Trigonal BaY2HfO6 from first principles

This crystal was built from BaSc2HfO6 (R32; itself made from LaAlO3 by substitution) by replacing Sc by Y.

Method
We optimised the atoms and lattice with plane-wave PBEsol in VASP, keeping the symmetry. For comparison we relaxed it with the machine-learned potential MACE-MPA-0.

Computing times, on virtual CPUs of a shared server
Method | k-points | One run
PBEsol (VASP) | 7×7×7 | 4.5 min on 1 CPU
MACE-MPA-0 | n/a | under 1 s on 1 CPU
One run is the wall time to compute the 10-atom cell from scratch, at fixed geometry with those k-points, plus any analysis of its bands, orbitals and charges, which differs between methods.

A machine-learned potential finds that this structure, once disturbed, distorts and gains at least 178 meV per atom.

Properties
Property | Method and value
Band gap (eV) | PBEsol gives 2.53
Formation energy (eV/atom) | PBEsol gives −3.245, MACE-MPA-0 gives −3.247
Volume per atom (Å³) | PBEsol gives 14.97, MACE-MPA-0 gives 15.70
Harmonic-mean electron mass (m_e) | PBEsol gives 0.483
Harmonic-mean hole mass (m_e) | PBEsol gives 1.60

In PBEsol the gap is indirect; the valence edge is mainly O p; the conduction edge is mainly Hf d and Hf s.

Stability
At 0 K, MACE-MPA-0 finds it unstable, with imaginary vibration at the zone centre (down to 234i cm⁻¹).

Structure
Trigonal, R32 (No. 155, hexagonal axes), with a = 5.943 Å, c = 14.682 Å
O 9d (0, 0.3303, 0), 9e (0, 0.5796, 1/2)
Y 6c (0, 0, 0.2490)
Ba 3b (0, 0, 1/2)
Hf 3a (0, 0, 0)

Ba has 3 O at 2.50 Å; Y has 6 O at 2.15 to 2.34 Å; Hf has 3 O at 1.96 Å.